Relaxed structures: NaInTe2

In NaInTe2, every Na atom was replaced by Li, K or Rb. Each began in the structure of NaInTe2, and the atoms and the lattice relaxed within its symmetry.

NaInTe2 (I4/mcm), relaxed in PBE (GPAW):
{"group": "I4/mcm", "cell": {"a": 8.402, "c": 7.255}, "sites": [["In", "4b", 0, 0.5, 0.25], ["Na", "4a", 0, 0, 0.25], ["Te", "8h", 0.1847, 0.3153, 0]]}

NaInTe2 (I4/mcm), relaxed in r2SCAN (GPAW):
{"group": "I4/mcm", "cell": {"a": 8.365, "c": 7.233}, "sites": [["In", "4b", 0, 0.5, 0.25], ["Na", "4a", 0, 0, 0.25], ["Te", "8h", 0.183, 0.317, 0]]}

LiInTe2 (I4/mcm), unstable to distortion according to a learned potential, relaxed in PBE (GPAW):
{"group": "I4/mcm", "cell": {"a": 8.156, "c": 7.147}, "sites": [["In", "4b", 0, 0.5, 0.25], ["Li", "4a", 0, 0, 0.25], ["Te", "8h", 0.1916, 0.3084, 0]]}

LiInTe2 (I4/mcm), unstable to distortion according to a learned potential, relaxed in r2SCAN (GPAW):
{"group": "I4/mcm", "cell": {"a": 8.18, "c": 7.153}, "sites": [["In", "4b", 0, 0.5, 0.25], ["Li", "4a", 0, 0, 0.25], ["Te", "8h", 0.1881, 0.3119, 0]]}

KInTe2 (I4/mcm), relaxed in PBE (GPAW):
{"group": "I4/mcm", "cell": {"a": 8.796, "c": 7.426}, "sites": [["In", "4b", 0, 0.5, 0.25], ["K", "4a", 0, 0, 0.25], ["Te", "8h", 0.1741, 0.3259, 0]]}

RbInTe2 (I4/mcm), relaxed in PBE (GPAW):
{"group": "I4/mcm", "cell": {"a": 9.042, "c": 7.516}, "sites": [["In", "4b", 0, 0.5, 0.25], ["Rb", "4a", 0, 0, 0.25], ["Te", "8h", 0.168, 0.332, 0]]}
